Relaxed structures: CdZn3O4

Hydrostatic pressure was applied to CdZn3O4. The atoms and the lattice relaxed at each pressure.

CdZn3O4 (Cm), relaxed in PBE (VASP):
{"group": "Cm", "cell": {"a": 12.379, "b": 3.364, "c": 5.86, "beta": 117.85}, "sites": [["Cd", "2a", 0.0028, 0, 0.3327], ["O", "2a", 0.1877, 0.5, 0.0264], ["O", "2a", 0.2041, 0, 0.5342], ["O", "2a", 0.4253, 0, 0.0695], ["O", "2a", 0.4401, 0.5, 0.6274], ["Zn", "2a", 0.2443, 0, 0.9122], ["Zn", "2a", 0.2565, 0.5, 0.4223], ["Zn", "2a", 0.4999, 0, 0.836]]}

CdZn3O4 (Cm), at 4 GPa, relaxed in PBE (VASP):
{"group": "Cm", "cell": {"a": 12.246, "b": 3.325, "c": 5.793, "beta": 117.69}, "sites": [["Cd", "2a", 0.0038, 0, 0.3324], ["O", "2a", 0.1871, 0.5, 0.0271], ["O", "2a", 0.2049, 0, 0.5351], ["O", "2a", 0.4241, 0, 0.0686], ["O", "2a", 0.4405, 0.5, 0.6273], ["Zn", "2a", 0.2433, 0, 0.9121], ["Zn", "2a", 0.2571, 0.5, 0.422], ["Zn", "2a", 0.4999, 0, 0.836]]}

CdZn3O4 (Cm), at 8 GPa, relaxed in PBE (VASP):
{"group": "Cm", "cell": {"a": 12.115, "b": 3.293, "c": 5.725, "beta": 117.32}, "sites": [["Cd", "2a", 0.0055, 0, 0.331], ["O", "2a", 0.186, 0.5, 0.0281], ["O", "2a", 0.206, 0, 0.5367], ["O", "2a", 0.4225, 0, 0.068], ["O", "2a", 0.4412, 0.5, 0.6268], ["Zn", "2a", 0.2419, 0, 0.9124], ["Zn", "2a", 0.2583, 0.5, 0.4223], ["Zn", "2a", 0.4994, 0, 0.8353]]}

CdZn3O4 (Cm), at 12 GPa, relaxed in PBE (VASP):
{"group": "Cm", "cell": {"a": 11.956, "b": 3.267, "c": 5.643, "beta": 116.36}, "sites": [["Cd", "2a", 0.0089, 0, 0.3263], ["O", "2a", 0.1834, 0.5, 0.0303], ["O", "2a", 0.208, 0, 0.5406], ["O", "2a", 0.4199, 0, 0.0684], ["O", "2a", 0.4424, 0.5, 0.6247], ["Zn", "2a", 0.2398, 0, 0.9146], ["Zn", "2a", 0.2605, 0.5, 0.4236], ["Zn", "2a", 0.4978, 0, 0.832]]}
